Crystal record: Cd2SnZn2Te5 (Cm)

This crystal was derived from Cd2SnZn2Te5 (Imm2; itself made from PbCd4Te5 by substitution) by rearranging the Zn and Cd atoms into a pattern of space group Cm.

GPAW relaxed the cell in PBEsol, with GPAW's PBE PAW data sets, plane waves to 550 eV, Gaussian smearing of 0.02 eV. That geometry also served for the hybrid HSE06 (VASP). A copy was also relaxed with the machine-learned potential PET-MAD-S 1.6.

Computing times, on virtual CPUs of a shared Intel Xeon server
Method | k-points | One run
PBEsol (GPAW) | 3×3×3 | 12 min on 8 CPUs
r2SCAN (VASP) | 3×3×3 | not given
MVS (VASP) | 3×3×3 | not given
HSE06 (VASP) | 2×2×2 | not given
DSH (VASP) | 2×2×2 | not given
PET-MAD-S 1.6 | n/a | under 1 s on 1 CPU
One run is the wall time to compute the 20-atom cell from scratch, at fixed geometry with those k-points, plus any analysis of its bands, orbitals and charges, which differs between methods. One run of DSH (VASP) leaves out the run for its permittivity.

Spin-orbit coupling is left out of the properties listed below, though the crystal holds Te.

The crystal is monoclinic, Cm (No. 8), with a = 7.576 Å, b = 23.081 Å, c = 7.935 Å, β = 111.1°. Its sites are Zn 4b (0.021, 0.1077, 0.505), 4b (0.009, 0.2914, 0.510); Cd 4b (0.491, 0.1033, 0.010), 4b (0.490, 0.2963, 0); Sn 2a (0.498, 0, 0.498), 2a (0.908, 0, 0.941); Te 4b (0.388, 0.1169, 0.634), 4b (0.386, 0.3939, 0.151), 4b (0.381, 0.3016, 0.623), 4b (0.382, 0.2008, 0.155), 2a (0.330, 0, 0.086), 2a (0.916, 0, 0.552).

Method | Band gap (eV) | Formation energy (eV/atom) | Volume per atom (Å³)
PBEsol | 0.80 | −0.271 | 32.37
HSE06 | 1.28 | n/a | n/a
PET-MAD-S 1.6 | n/a | −0.436 | 33.78

In PBEsol the gap is indirect; the valence edge is mainly Te p; the conduction edge is mainly Sn p and Te p.

At 0 K, PET-MAD-S 1.6 finds it unstable against strain. In PBEsol another ordering, of space group P1, lies 7 meV/atom lower.